Mg2CdSn2S5 (I4/mmm)

This crystal was modelled from Mg2PbSn2S5 (I4/mmm; itself made from PbSn4Te5 by substitution) by replacing Pb by Ca, then replacing Ca by Cd.

Method
Structure relaxed by PBE in the program VASP. Relaxed separately: the machine-learned potential PET-OMat-S.

Computing times, on virtual CPUs of a shared server
Method | k-points | One run
PBE (VASP) | 7×7×7 | 3.4 min on 2 CPUs
r2SCAN (VASP) | 7×7×7 | 6.6 min on 4 CPUs
PET-OMat-S | n/a | under 1 s on 1 CPU
One run is the wall time to compute the 10-atom cell from scratch, at fixed geometry with those k-points, plus any analysis of its bands, orbitals and charges, which differs between methods.

The density of states is a broadened average over interpolated bands, and can be 20% or more from the value at the Fermi level itself. The formation energy's elemental references include the S8 molecule.

Structure
Tetragonal, I4/mmm (No. 139), with a = 3.925 Å, c = 27.992 Å
Mg 4e (0, 0, 0.2038)
S 4e (0, 0, 0.1104), 2b (0, 0, 1/2), 4e (0, 0, 0.2947)
Sn 4e (0, 0, 0.3950)
Cd 2a (0, 0, 0)

Stability
At 0 K, PBE finds no imaginary vibration at the zone centre.

Properties
Formation energy (eV/atom): PBE gives −0.770, PET-OMat-S gives −0.775
Volume per atom (Å³): PBE gives 21.56, PET-OMat-S gives 21.70
Bulk modulus (GPa): PET-OMat-S gives 54
Density of states at E_F (states/eV per atom): PBE gives 0.15
Highest phonon at Γ (cm⁻¹): PBE gives 293, PET-OMat-S gives 299

It has no band gap in PBE, and the states at the Fermi level are mainly S p and Sn s. Local-orbital vdW-DF-cx in the program SIESTA disagrees on the formation energy, giving −1.011 eV/atom.